Relaxed structures: K2TeCl4I2

In K2TeCl4I2, every Te atom was replaced by S, Se or W. Each began in the structure of K2TeCl4I2, and the atoms and the lattice relaxed within its symmetry.

K2TeCl4I2 (I4/mmm), relaxed in vdW-DF3-opt2 (Quantum ESPRESSO):
{"group": "I4/mmm", "cell": {"a": 7.35, "c": 10.997}, "sites": [["Cl", "8h", 0.2462, 0.2462, 0], ["I", "4e", 0, 0, 0.2672], ["K", "4d", 0, 0.5, 0.25], ["Te", "2a", 0, 0, 0]]}

K2TeCl4I2 (I4/mmm), relaxed in LDA (GPAW):
{"group": "I4/mmm", "cell": {"a": 7.122, "c": 10.728}, "sites": [["Cl", "8h", 0.2494, 0.2494, 0], ["I", "4e", 0, 0, 0.2692], ["K", "4d", 0, 0.5, 0.25], ["Te", "2a", 0, 0, 0]]}

K2TeCl4I2 (I4/mmm), relaxed in LAK (VASP):
{"group": "I4/mmm", "cell": {"a": 7.412, "c": 11.211}, "sites": [["Cl", "8h", 0.2446, 0.2446, 0], ["I", "4e", 0, 0, 0.2648], ["K", "4d", 0, 0.5, 0.25], ["Te", "2a", 0, 0, 0]]}

K2SCl4I2 (I4/mmm), unstable to distortion according to a learned potential, relaxed in PBEsol (VASP):
{"group": "I4/mmm", "cell": {"a": 7.354, "c": 9.753}, "sites": [["Cl", "8h", 0.2227, 0.2227, 0], ["I", "4e", 0, 0, 0.2758], ["K", "4d", 0, 0.5, 0.25], ["S", "2a", 0, 0, 0]]}

K2SCl4I2 (I4/mmm), unstable to distortion according to a learned potential, relaxed in vdW-DF3-opt2 (Quantum ESPRESSO):
{"group": "I4/mmm", "cell": {"a": 7.273, "c": 9.999}, "sites": [["Cl", "8h", 0.2281, 0.2281, 0], ["I", "4e", 0, 0, 0.2717], ["K", "4d", 0, 0.5, 0.25], ["S", "2a", 0, 0, 0]]}

K2SCl4I2 (I4/mmm), unstable to distortion according to a learned potential, relaxed in LDA (GPAW):
{"group": "I4/mmm", "cell": {"a": 7.126, "c": 9.554}, "sites": [["Cl", "8h", 0.2282, 0.2282, 0], ["I", "4e", 0, 0, 0.2788], ["K", "4d", 0, 0.5, 0.25], ["S", "2a", 0, 0, 0]]}

K2SeCl4I2 (I4/mmm), unstable to distortion according to a learned potential, relaxed in PBEsol (VASP):
{"group": "I4/mmm", "cell": {"a": 7.339, "c": 10.314}, "sites": [["Cl", "8h", 0.2318, 0.2318, 0], ["I", "4e", 0, 0, 0.269], ["K", "4d", 0, 0.5, 0.25], ["Se", "2a", 0, 0, 0]]}

K2SeCl4I2 (I4/mmm), unstable to distortion according to a learned potential, relaxed in vdW-DF3-opt2 (Quantum ESPRESSO):
{"group": "I4/mmm", "cell": {"a": 7.28, "c": 10.432}, "sites": [["Cl", "8h", 0.2358, 0.2358, 0], ["I", "4e", 0, 0, 0.2679], ["K", "4d", 0, 0.5, 0.25], ["Se", "2a", 0, 0, 0]]}

K2SeCl4I2 (I4/mmm), unstable to distortion according to a learned potential, relaxed in LDA (GPAW):
{"group": "I4/mmm", "cell": {"a": 7.068, "c": 10.175}, "sites": [["Cl", "8h", 0.239, 0.239, 0], ["I", "4e", 0, 0, 0.2702], ["K", "4d", 0, 0.5, 0.25], ["Se", "2a", 0, 0, 0]]}

K2WCl4I2 (I4/mmm), unstable to distortion according to a learned potential, relaxed in PBEsol (VASP):
{"group": "I4/mmm", "cell": {"a": 7.171, "c": 10.497}, "sites": [["Cl", "8h", 0.2322, 0.2322, 0], ["I", "4e", 0, 0, 0.2596], ["K", "4d", 0, 0.5, 0.25], ["W", "2a", 0, 0, 0]]}

K2WCl4I2 (I4/mmm), unstable to distortion according to a learned potential, relaxed in vdW-DF3-opt2 (Quantum ESPRESSO):
{"group": "I4/mmm", "cell": {"a": 7.126, "c": 10.55}, "sites": [["Cl", "8h", 0.2354, 0.2354, 0], ["I", "4e", 0, 0, 0.2602], ["K", "4d", 0, 0.5, 0.25], ["W", "2a", 0, 0, 0]]}

K2WCl4I2 (I4/mmm), unstable to distortion according to a learned potential, relaxed in LDA (GPAW):
{"group": "I4/mmm", "cell": {"a": 6.926, "c": 10.277}, "sites": [["Cl", "8h", 0.2384, 0.2384, 0], ["I", "4e", 0, 0, 0.2629], ["K", "4d", 0, 0.5, 0.25], ["W", "2a", 0, 0, 0]]}

K2WCl4I2 (I4/mmm), unstable to distortion according to a learned potential, relaxed in LAK (VASP):
{"group": "I4/mmm", "cell": {"a": 7.196, "c": 10.905}, "sites": [["Cl", "8h", 0.2342, 0.2342, 0], ["I", "4e", 0, 0, 0.2555], ["K", "4d", 0, 0.5, 0.25], ["W", "2a", 0, 0, 0]]}
